Relaxed structures: FeCo3B2

Films of FeCo3B2 with (110) faces were cut to different thicknesses. Each has the bulk's composition, and bare surfaces. Indices refer to the conventional cell of the ordered crystal (Fmm2). On the tetragonal axes of the simpler crystal in which Fe and Co aren't told apart, (110) is of the type {112}. The in-plane lattice was held at the bulk's, and all atoms relaxed.

The (110) surface of FeCo3B2 (Fmm2), 3.6 Å film, spin-polarized, relaxed in PBE:
12
Lattice="4.1478 0 0 0 7.021 0 0 0 16.0257" pbc="T T F"
Co 2.154 3.49 6.804
Fe 1.142 5.811 7.042
Co 1.105 1.258 7.1
B 3.224 1.852 7.209
B 3.201 5.137 7.278
Co 3.114 0.004 8.017
Co 0.108 3.515 8.008
B 0.021 1.626 8.747
B 4.146 5.362 8.816
Co 2.117 4.769 8.926
Fe 2.08 2.3 8.983
Co 1.068 7.001 9.222

The (110) surface of FeCo3B2 (Fmm2), 5.5 Å film, spin-polarized, relaxed in PBE:
18
Lattice="4.1478 0 0 0 7.021 0 0 0 17.8424" pbc="T T F"
Co 2.206 3.507 6.674
Fe 1.139 5.834 7.108
Co 1.115 1.219 7.186
B 3.258 1.807 7.207
B 3.245 5.187 7.218
Co 0.159 3.518 7.715
Co 3.202 7.01 8.145
B 0.074 1.711 8.921
Fe 2.148 2.346 8.921
Co 2.148 4.709 8.921
B 0.074 5.279 8.921
Co 1.094 7.01 9.698
Co 4.137 3.518 10.127
B 1.038 1.807 10.635
B 1.051 5.187 10.624
Co 3.182 1.219 10.656
Fe 3.157 5.834 10.735
Co 2.091 3.507 11.168

The (110) surface of FeCo3B2 (Fmm2), 7.3 Å film, spin-polarized, relaxed in PBE:
24
Lattice="4.1478 0 0 0 7.021 0 0 0 19.6592" pbc="T T F"
Co 2.171 3.497 6.702
Fe 1.146 5.829 7.1
Co 1.11 1.228 7.187
B 3.224 1.824 7.209
B 3.208 5.162 7.22
Co 0.131 3.523 7.739
Co 3.181 7 8.086
B 0.042 1.736 8.871
B 0.043 5.254 8.885
Fe 2.126 2.361 8.98
Co 2.112 4.704 8.982
Co 1.124 0.007 9.475
Co 0.099 3.518 10.184
Co 3.259 1.194 10.678
Fe 3.245 5.871 10.679
B 1.18 1.744 10.774
B 1.181 5.246 10.788
Co 2.19 3.489 11.573
Co 1.091 0.013 11.92
B 2.162 1.652 12.439
Co 0.112 4.739 12.472
B 2.146 5.334 12.45
Fe 0.077 2.318 12.559
Co 3.2 7.008 12.957
